Orthorhombic AuSnBi2 from first principles

The starting structure is a calculated one from the Alexandria database (agm005692746).

We optimised the atoms and lattice with plane-wave r2SCAN in our DFT code, keeping the symmetry. For comparison we relaxed it with PBEsol (our DFT code) and the machine-learned potential PET-OMat-S.

Computing times, on virtual CPUs of a shared AMD EPYC server
Method | k-points | One run
r2SCAN (our DFT code) | 9×9×3 | 98 s on 1 CPU
r2SCAN (VASP) | 9×9×3 | not given
PBEsol (our DFT code) | 9×9×3 | 66 s on 1 CPU
mBEEF (VASP) | 9×9×3 | not given
r2SCAN+SOC (our DFT code) | 9×9×3 | 1.9 min on 2 CPUs
HSE06 (our DFT code) | 9×9×3 | 1.7 min on 8 CPUs
PET-OMat-S | n/a | under 1 s on 1 CPU
One run is the wall time to compute the 8-atom cell from scratch, at fixed geometry with those k-points, plus any analysis of its bands, orbitals and charges, which differs between methods.

To within 0.02 Å, the relaxed crystal has the higher symmetry P4/nmm. In a test of crystals so near a higher symmetry, about one in twenty had stopped over 1 meV per atom short of its minimum. The density of states is a broadened average over interpolated bands, and can be 20% or more from the value at the Fermi level itself.

The crystal is orthorhombic, Pmmn (No. 59, origin choice 1), with a = 4.002 Å, b = 4.003 Å, c = 14.570 Å. Its sites are Sn 2a (0, 0, 0.9184); Au 2a (0, 0, 0.1091); Bi 2a (0, 0, 0.3048), 2a (0, 0, 0.5971).

Property | r2SCAN | PBEsol | PET-OMat-S
Formation energy (eV/atom) | 0.044 | −0.014 | 0.004
Volume per atom (Å³) | 29.18 | 27.98 | 30.34
Bulk modulus (GPa) | n/a | 58 | n/a
Density of states at E_F (states/eV per atom) | 0.44 | 0.47 | n/a
Highest phonon at Γ (cm⁻¹) | n/a | 135 | 123

It has no band gap in r2SCAN, and the states at the Fermi level are mainly Bi p and Sn p. It has none in HSE06 either.

At 0 K, PBEsol finds no imaginary vibration at the zone centre, though PET-OMat-S finds a vibration that is very soft or unstable. In r2SCAN it is unstable against its elements.